Crystal record: Ti2PtNiSi2 (R3m)

The starting structure is that of TiPtSi (F-43m), with 1/2 of the Pt replaced by Ni in one ordered arrangement.

The geometry is from r2SCAN (VASP, 450 eV cutoff) under symmetry constraints. Single-point runs followed with the hybrid HSE06 (Quantum ESPRESSO). Values from PBEsol (VASP) and the machine-learned potential PET-OMat-S+D3(BJ) follow a separate relaxation.

Computing times, on virtual CPUs of a shared Intel Xeon server
Method | k-points | One run
r2SCAN (VASP) | 7×7×7 | not given
PBEsol (VASP) | 7×7×7 | not given
SCAN+rVV10 (VASP) | 7×7×7 | not given
LAK (VASP) | 7×7×7 | not given
HSE06 (Quantum ESPRESSO) | 4×4×4 | 34 min on 16 CPUs
HSE12s (VASP) | 4×4×4 | not given
PET-OMat-S+D3(BJ) | n/a | under 1 s on 1 CPU
One run is the wall time to compute the 6-atom cell from scratch, at fixed geometry with those k-points, plus any analysis of its bands, orbitals and charges, which differs between methods.

The properties listed below are for a state with no moment on Ni. Spin-orbit coupling is left out of the properties listed below, though the crystal holds Pt. Optical values are for the mean permittivity over polarisations, from direct transitions, broadened by 0.1 eV or more, and lack excitons, local fields and phonons. They have a k-mesh of their own (12×12×12), which can leave them a few per cent off. For HSE06 they come from the transitions of r2SCAN, all moved by the difference between the direct gaps, which can jump by a few tenths of an eV where that gap changes its k-point or its bands. The onset of absorption is not the band gap. In tests on known crystals, it was typically 23% too low in PBEsol and 8% too low in r2SCAN, but 9% too high with the hybrid HSE06.

Band gap (eV): r2SCAN gives 1.00, HSE06 gives 1.32, PBEsol gives 0.90
Formation energy (eV/atom): r2SCAN gives −0.915, PBEsol gives −0.880, PET-OMat-S+D3(BJ) gives −0.842
Volume per atom (Å³): r2SCAN gives 15.56, PBEsol gives 15.33, PET-OMat-S+D3(BJ) gives 15.30
Onset of strong absorption (10 per μm), in eV: r2SCAN gives 1.59, HSE06 gives 1.97, PBEsol gives 1.47
Reflectance at 589 nm (%): r2SCAN gives 54.8, HSE06 gives 50.7, PBEsol gives 57.9
Refractive index at 589 nm: r2SCAN gives 5.81, HSE06 gives 5.76, PBEsol gives 5.50

In r2SCAN the gap is indirect; the valence edge is mainly Ti d.

At 0 K, PBEsol finds no imaginary vibration at the zone centre.

The crystal is trigonal (R3m). Its primitive cell in POSCAR format:
Ti2PtNiSi2
1.0
-2.0198 3.4984 0
-4.0396 0 0
2.0198 -1.1661 6.6082
Si Ti Ni Pt
2 2 1 1
Direct
0.9967 0.9967 0.99
0.5045 0.5045 0.5134
0.7449 0.7449 0.2348
0.254 0.254 0.7619
0.6248 0.6248 0.8743
0.1252 0.1252 0.3757